Cubic RuWMo2 from first principles

RuWMo2 was derived from TaWMo2 (Fm-3m; itself made from TiWMo2 by substitution) by replacing Ta by Ru.

Method
We optimised the atoms and lattice with plane-wave PBEsol in VASP, keeping the symmetry. For comparison we relaxed it with the machine-learned potential PET-OMAD-S.

Computing times, on virtual CPUs of a shared server
Method | k-points | One run
PBEsol (VASP) | 10×10×10 | 28 s on 1 CPU
MS2 (VASP) | 10×10×10 | 3.3 min on 1 CPU
PET-OMAD-S | n/a | 1.8 s on 1 CPU
One run is the wall time to compute the 4-atom cell from scratch, at fixed geometry with those k-points, plus any analysis of its bands, orbitals and charges, which differs between methods.

A machine-learned potential finds that this structure, once disturbed, distorts and gains at least 5 meV per atom. The plasma energy is the unscreened one, from the bands' slopes on the Fermi surface, which was sampled on a fine grid of its own, and not on the k-mesh. It is not the plasmon's energy, which is shifted by transitions between bands. Among metals that have been measured, Drude fits to optical data mostly come within 10% of such values for simple and noble metals. They are up to about 40% lower for transition metals and their compounds, and lower still for strongly correlated ones. Spin-orbit coupling can matter with W: in tests on metals with 5d elements, it lowered the plasma energy by 5% typically and 17% at most. The product ρλ of resistivity and mean free path follows from the Fermi surface alone, which was sampled on a fine grid of its own, and not on the k-mesh. It assumes one mean free path λ for all electrons, and gives neither ρ nor λ by itself. The smaller it is, the less resistivity a thin film's or wire's surfaces add. As a guide to real films it is rough: among metals that have been measured, fits to resistivity against thickness match it for some, and are larger for most, at times tenfold. Spin-orbit coupling can matter with W: in tests on W and Pt, it raised ρλ by 10 to 25%.

Structure
data_RuWMo2
_symmetry_space_group_name_H-M 'Fm-3m'
_symmetry_Int_Tables_number 225
_cell_length_a 6.222
_cell_length_b 6.222
_cell_length_c 6.222
_cell_angle_alpha 90
_cell_angle_beta 90
_cell_angle_gamma 90
loop_
_atom_site_label
_atom_site_fract_x
_atom_site_fract_y
_atom_site_fract_z
Mo1 0.25 0.25 0.25
Ru1 0 0 0.5
W1 0 0 0

Properties
Method | Formation energy (eV/atom) | Volume per atom (Å³) | Drude plasma energy (mean over directions), in eV | Resistivity times mean free path, ρλ (mean over directions), in 10⁻¹⁶ Ω m²
PBEsol | 0.198 | 15.05 | 7.37 | 4.90
PET-OMAD-S | 0.171 | 15.04 | n/a | n/a

It has no band gap in PBEsol, and the states at the Fermi level are mainly Mo d and Ru d.

Stability
At 0 K, PBEsol finds it unstable, with imaginary vibration at the zone centre (down to 56i cm⁻¹). In PBEsol it is unstable against its elements.